Tetragonal Ag2InGe from first principles

This crystal was built from Ag2InSn (P4/mmm; itself made from Ag3In by substitution) by replacing Sn by Ge.

How was it computed?
The geometry is from r2SCAN (500 eV cutoff) under symmetry constraints. Values from PBEsol follow a separate relaxation.

Computing times, on virtual CPUs of a shared Intel Xeon (Granite Rapids) server
Method | k-points | One run
r2SCAN | 9×9×9 | 68 s on 1 CPU
PBEsol | 9×9×9 | 39 s on 1 CPU
r2SCAN+rVV10+SOC | 9×9×9 | 2.2 min on 2 CPUs
One run is the wall time to compute the 4-atom cell from scratch, at fixed geometry with those k-points, plus any analysis of its bands, orbitals and charges, which differs between methods.

The plasma energy is the unscreened one, from the bands' slopes on the Fermi surface, which was sampled on a fine grid of its own, and not on the k-mesh. It is not the plasmon's energy, which is shifted by transitions between bands. Among metals that have been measured, Drude fits to optical data mostly come within 10% of such values for simple and noble metals. They are up to about 40% lower for transition metals and their compounds, and lower still for strongly correlated ones. The mean over directions is a root mean square. The product ρλ of resistivity and mean free path follows from the Fermi surface alone, which was sampled on a fine grid of its own, and not on the k-mesh. It assumes one mean free path λ for all electrons, and gives neither ρ nor λ by itself. The smaller it is, the less resistivity a thin film's or wire's surfaces add. As a guide to real films it is rough: among metals that have been measured, fits to resistivity against thickness match it for some, and are larger for most, at times tenfold. The mean over directions is a harmonic one.

Where are the atoms?
data_Ag2InGe
_symmetry_space_group_name_H-M 'P4/mmm'
_symmetry_Int_Tables_number 123
_cell_length_a 4.2
_cell_length_b 4.2
_cell_length_c 4.347
_cell_angle_alpha 90
_cell_angle_beta 90
_cell_angle_gamma 90
loop_
_atom_site_label
_atom_site_fract_x
_atom_site_fract_y
_atom_site_fract_z
Ag1 0 0.5 0.5
In1 0 0 0
Ge1 0.5 0.5 0

What is known of its stability?
At 0 K, the machine-learned potential SevenNet-0 finds a vibration that is very soft or unstable. In r2SCAN it is unstable against its elements.

What does the calculation predict?
Formation energy (eV/atom): r2SCAN gives 0.155, PBEsol gives 0.089
Volume per atom (Å³): r2SCAN gives 19.17, PBEsol gives 18.60
Drude plasma energy (mean over directions), in eV: r2SCAN gives 8.07, PBEsol gives 7.90
Resistivity times mean free path, ρλ (mean over directions), in 10⁻¹⁶ Ω m²: r2SCAN gives 9.50, PBEsol gives 9.32

It has no band gap in r2SCAN.